Relaxed structures: Ta2O5

Shear strain was applied to Ta2O5 between [001] and [100]. The strain is the decrease of the right angle between them, in hundredths of a radian. Only the atoms relaxed in the strained cells.

Ta2O5 (Pmm2), unstable to distortion according to a learned potential, relaxed in optB88-vdW (SIESTA):
{"group": "Pmm2", "cell": {"a": 3.845, "b": 7.359, "c": 6.235}, "sites": [["O", "1a", 0, 0, 0.1167], ["O", "1b", 0, 0.5, 0.8658], ["O", "1c", 0.5, 0, 0.4301], ["O", "1d", 0.5, 0.5, 0.5639], ["O", "2g", 0, 0.1743, 0.7025], ["O", "2g", 0, 0.3002, 0.3286], ["O", "2h", 0.5, 0.2721, 0.023], ["Ta", "1a", 0, 0, 0.4637], ["Ta", "1b", 0, 0.5, 0.5286], ["Ta", "2g", 0, 0.2517, 0.9985]]}

Ta2O5 (Pmm2), +0.75% shear strain between [001] and [100], relaxed in r2SCAN (VASP):
{"group": "Pm", "cell": {"a": 3.839, "b": 7.335, "c": 6.198, "beta": 90.43}, "sites": [["O", "1a", 0.0012, 0, 0.8808], ["O", "1a", 0.5011, 0, 0.5671], ["O", "1b", 0.4995, 0.5, 0.4352], ["O", "1b", 0.9999, 0.5, 0.1308], ["O", "2c", 0.0005, 0.1767, 0.2997], ["O", "2c", 0.4997, 0.2674, 0.9808], ["O", "2c", 0.9997, 0.3032, 0.6734], ["Ta", "1a", 0.0015, 0, 0.5349], ["Ta", "1b", 0.9994, 0.5, 0.4691], ["Ta", "2c", 0.9987, 0.2513, 0.0001]]}

Ta2O5 (Pmm2), +0.75% shear strain between [001] and [100], relaxed in PBE (VASP):
{"group": "Pm", "cell": {"a": 3.866, "b": 7.416, "c": 6.231, "beta": 90.43}, "sites": [["O", "1a", 0.0012, 0, 0.8806], ["O", "1a", 0.5011, 0, 0.565], ["O", "1b", 0.4994, 0.5, 0.4376], ["O", "1b", 0.9999, 0.5, 0.1309], ["O", "2c", 0.0006, 0.175, 0.2986], ["O", "2c", 0.4997, 0.2664, 0.9817], ["O", "2c", 0.9997, 0.3037, 0.6732], ["Ta", "1a", 0.0016, 0, 0.5343], ["Ta", "1b", 0.9993, 0.5, 0.4701], ["Ta", "2c", 0.9987, 0.2511, 0.0003]]}

Ta2O5 (Pmm2), +0.75% shear strain between [001] and [100], relaxed in optB88-vdW (SIESTA):
{"group": "Pm", "cell": {"a": 3.845, "b": 7.36, "c": 6.236, "beta": 90.43}, "sites": [["O", "1a", 0.0015, 0, 0.8833], ["O", "1a", 0.5015, 0, 0.5699], ["O", "1b", 0.0001, 0.5, 0.1342], ["O", "1b", 0.4996, 0.5, 0.4361], ["O", "2c", 0.0006, 0.1742, 0.2975], ["O", "2c", 0.4995, 0.2721, 0.977], ["O", "2c", 0.9998, 0.3002, 0.6714], ["Ta", "1a", 0.002, 0, 0.5363], ["Ta", "1b", 0.9996, 0.5, 0.4714], ["Ta", "2c", 0.998, 0.2516, 0.0015]]}

Ta2O5 (Pmm2), +1.5% shear strain between [001] and [100], relaxed in r2SCAN (VASP):
{"group": "Pm", "cell": {"a": 3.839, "b": 7.335, "c": 6.198, "beta": 90.86}, "sites": [["O", "1a", 0.0025, 0, 0.8808], ["O", "1a", 0.5022, 0, 0.5671], ["O", "1b", 0.499, 0.5, 0.4352], ["O", "1b", 0.9999, 0.5, 0.1308], ["O", "2c", 0.0011, 0.1767, 0.2997], ["O", "2c", 0.4994, 0.2674, 0.9808], ["O", "2c", 0.9995, 0.3032, 0.6733], ["Ta", "1a", 0.003, 0, 0.535], ["Ta", "1b", 0.9988, 0.5, 0.4691], ["Ta", "2c", 0.9973, 0.2513, 0.0001]]}

Ta2O5 (Pmm2), +1.5% shear strain between [001] and [100], relaxed in PBE (VASP):
{"group": "Pm", "cell": {"a": 3.866, "b": 7.416, "c": 6.231, "beta": 90.86}, "sites": [["O", "1a", 0.0023, 0, 0.8806], ["O", "1a", 0.5023, 0, 0.565], ["O", "1b", 0.4989, 0.5, 0.4376], ["O", "1b", 0.9998, 0.5, 0.1309], ["O", "2c", 0.0011, 0.175, 0.2986], ["O", "2c", 0.4995, 0.2664, 0.9816], ["O", "2c", 0.9995, 0.3037, 0.6732], ["Ta", "1a", 0.0032, 0, 0.5343], ["Ta", "1b", 0.9986, 0.5, 0.4701], ["Ta", "2c", 0.9973, 0.2511, 0.0003]]}

Ta2O5 (Pmm2), +1.5% shear strain between [001] and [100], relaxed in optB88-vdW (SIESTA):
{"group": "Pm", "cell": {"a": 3.845, "b": 7.36, "c": 6.236, "beta": 90.86}, "sites": [["O", "1a", 0.0027, 0, 0.8834], ["O", "1a", 0.5025, 0, 0.5699], ["O", "1b", 0.4986, 0.5, 0.4361], ["O", "1b", 0.9998, 0.5, 0.1342], ["O", "2c", 0.0011, 0.1743, 0.2975], ["O", "2c", 0.4993, 0.2721, 0.977], ["O", "2c", 0.9992, 0.3003, 0.6714], ["Ta", "1a", 0.0032, 0, 0.5363], ["Ta", "1b", 0.9985, 0.5, 0.4714], ["Ta", "2c", 0.9978, 0.2516, 0.0015]]}

Ta2O5 (Pmm2), +2.25% shear strain between [001] and [100], relaxed in r2SCAN (VASP):
{"group": "Pm", "cell": {"a": 3.839, "b": 7.335, "c": 6.199, "beta": 91.29}, "sites": [["O", "1a", 0.0037, 0, 0.8809], ["O", "1a", 0.5033, 0, 0.5672], ["O", "1b", 0.4985, 0.5, 0.4353], ["O", "1b", 0.9998, 0.5, 0.1308], ["O", "2c", 0.0016, 0.1767, 0.2997], ["O", "2c", 0.4992, 0.2675, 0.9807], ["O", "2c", 0.9992, 0.3031, 0.6733], ["Ta", "1a", 0.0045, 0, 0.535], ["Ta", "1b", 0.9982, 0.5, 0.4691], ["Ta", "2c", 0.9961, 0.2513, 0.0001]]}

Ta2O5 (Pmm2), +2.25% shear strain between [001] and [100], relaxed in PBE (VASP):
{"group": "Pm", "cell": {"a": 3.866, "b": 7.416, "c": 6.232, "beta": 91.29}, "sites": [["O", "1a", 0.0036, 0, 0.8807], ["O", "1a", 0.5035, 0, 0.565], ["O", "1b", 0.4983, 0.5, 0.4376], ["O", "1b", 0.9996, 0.5, 0.1309], ["O", "2c", 0.0018, 0.1749, 0.2986], ["O", "2c", 0.4992, 0.2664, 0.9816], ["O", "2c", 0.9992, 0.3036, 0.6731], ["Ta", "1a", 0.0048, 0, 0.5344], ["Ta", "1b", 0.9979, 0.5, 0.4702], ["Ta", "2c", 0.9959, 0.2511, 0.0003]]}

Ta2O5 (Pmm2), +2.25% shear strain between [001] and [100], relaxed in optB88-vdW (SIESTA):
{"group": "Pm", "cell": {"a": 3.845, "b": 7.36, "c": 6.236, "beta": 91.29}, "sites": [["O", "1a", 0.0042, 0, 0.8834], ["O", "1a", 0.5038, 0, 0.5698], ["O", "1b", 0.498, 0.5, 0.4363], ["O", "1b", 0.9997, 0.5, 0.1342], ["O", "2c", 0.0017, 0.1742, 0.2975], ["O", "2c", 0.4989, 0.2722, 0.9769], ["O", "2c", 0.9989, 0.3001, 0.6712], ["Ta", "1a", 0.005, 0, 0.5365], ["Ta", "1b", 0.9979, 0.5, 0.4714], ["Ta", "2c", 0.9962, 0.2516, 0.0015]]}
